Computed properties of Ti2TaWAl8 (Imm2)

The starting structure is that of TiAl2 (Cmmm), with 1/4 of the Ti replaced by Ta and 1/4 of the Ti replaced by W in one ordered arrangement.

Method
PBEsol: plane-wave DFT (VASP), gave the structure
PET-OMat-S: machine-learned potential, relaxed for itself

Computing times, on virtual CPUs of a shared server
Method | k-points | One run
PBEsol (VASP) | 9×9×9 | 3.9 min on 8 CPUs
PET-OMat-S | n/a | under 1 s on 1 CPU
One run is the wall time to compute the 12-atom cell from scratch, at fixed geometry with those k-points, plus any analysis of its bands, orbitals and charges, which differs between methods.

The density of states is a broadened average over interpolated bands, and can be 20% or more from the value at the Fermi level itself. The k-mesh alone can make changes of about 3% in the density of states, so its trend here is hardly resolved.

Structure
data_Ti2TaWAl8
_symmetry_space_group_name_H-M 'Imm2'
_symmetry_Int_Tables_number 44
_cell_length_a 3.884
_cell_length_b 7.878
_cell_length_c 12.106
_cell_angle_alpha 90
_cell_angle_beta 90
_cell_angle_gamma 90
loop_
_atom_site_label
_atom_site_fract_x
_atom_site_fract_y
_atom_site_fract_z
Al1 0.5 0 0.0025
Al2 0 0.2488 0.9988
Al3 0 0.2528 0.3262
Al4 0 0.2489 0.6745
Al5 0 0 0.4954
Ti1 0.5 0 0.3428
Ti2 0 0 0.1581
Ta1 0 0.5 0.1521
W1 0 0 0.8501

Stability
At 0 K, PET-OMat-S finds it unstable, with imaginary vibration in a supercell of 24 atoms (down to 75i cm⁻¹).

Properties
Formation energy (eV/atom): PBEsol gives −0.270, PET-OMat-S gives −0.273
Volume per atom (Å³): PBEsol gives 15.44, PET-OMat-S gives 15.77
Bulk modulus (GPa): PET-OMat-S gives 122
Density of states within 0.4 eV of E_F (states/eV per atom): PBEsol gives 0.50

It has no band gap in PBEsol, and the states at the Fermi level are mainly Ti d and W d. The force field EAM has no result, as it relaxes the parent to another structure.